Hexagonal Y2Co3Ge from first principles

The starting structure is a calculated one from the Alexandria database (agm002264740).

Method
The geometry is from r2SCAN (our DFT code, 500 eV cutoff) under symmetry constraints. Single-point runs followed with the hybrid HSE06 (our DFT code). Values from PBEsol (our DFT code) and the machine-learned potential PET-OMat-S follow a separate relaxation.

Computing times, on virtual CPUs of a shared AMD EPYC server
Method | k-points | One run
r2SCAN (our DFT code) | 7×7×4 | 46 s on 1 CPU
r2SCAN (VASP) | 7×7×4 | not given
PBEsol (our DFT code) | 7×7×4 | 29 s on 1 CPU
r2SCAN (our DFT code, second run) | 7×7×4 | 33 s on 1 CPU
HSE06 (our DFT code) | 7×7×4 | 62 s on 8 CPUs
HSE12s (our DFT code) | 7×7×4 | 56 s on 8 CPUs
PET-OMat-S | n/a | under 1 s on 1 CPU
PBEsol+DMFT (w2dynamics) | 8×8×4 | not given
One run is the wall time to compute the 12-atom cell from scratch, at fixed geometry with those k-points, plus any analysis of its bands, orbitals and charges, which differs between methods. DMFT's k-points and times are for primitive cells, which can have fewer atoms, and one run covers its bands and all the iterations of its loop.

The properties listed below are for a state with no moment on Co. HSE06 tends to make a metal's bands too wide and its moments too large, so a GGA is often nearer to measurement. The density of states is a broadened average over interpolated bands, and can be 20% or more from the value at the Fermi level itself.

Structure
Hexagonal, P63/mmc (No. 194), with a = 5.217 Å, c = 7.869 Å
Co 6h (0.3419, 0.1709, 1/4)
Ge 2a (0, 0, 0)
Y 4f (1/3, 2/3, 0.063)

Stability
At 0 K, PBEsol finds no imaginary vibration at the zone centre.

Properties
Formation energy (eV/atom): r2SCAN gives −0.225, PBEsol gives −0.412, PET-OMat-S gives −0.371
Volume per atom (Å³): r2SCAN gives 15.46, PBEsol gives 15.09, PET-OMat-S gives 15.85
Bulk modulus (GPa): PBEsol gives 138, PET-OMat-S gives 115
Density of states within 0.4 eV of E_F (states/eV per atom): r2SCAN gives 1.13, HSE06 gives 0.62, PBEsol gives 1.16
Shear modulus (GPa): PBEsol gives 66, PET-OMat-S gives 47
Debye temperature from elasticity (K): PBEsol gives 391, PET-OMat-S gives 333
Highest phonon at Γ (cm⁻¹): PBEsol gives 239, PET-OMat-S gives 226

It has no band gap in r2SCAN, and the states at the Fermi level are mainly Co d. It has none in HSE06 or HSE12s either. Dynamical mean-field theory (PBEsol+DMFT in w2dynamics; U = 7.3 eV and J = 0.88 eV on Co d) describes the paramagnet at 600 K. Such results depend on U and J. The paramagnet is a Fermi liquid. It has a mass enhancement of 1.5 and no large unscreened d moment.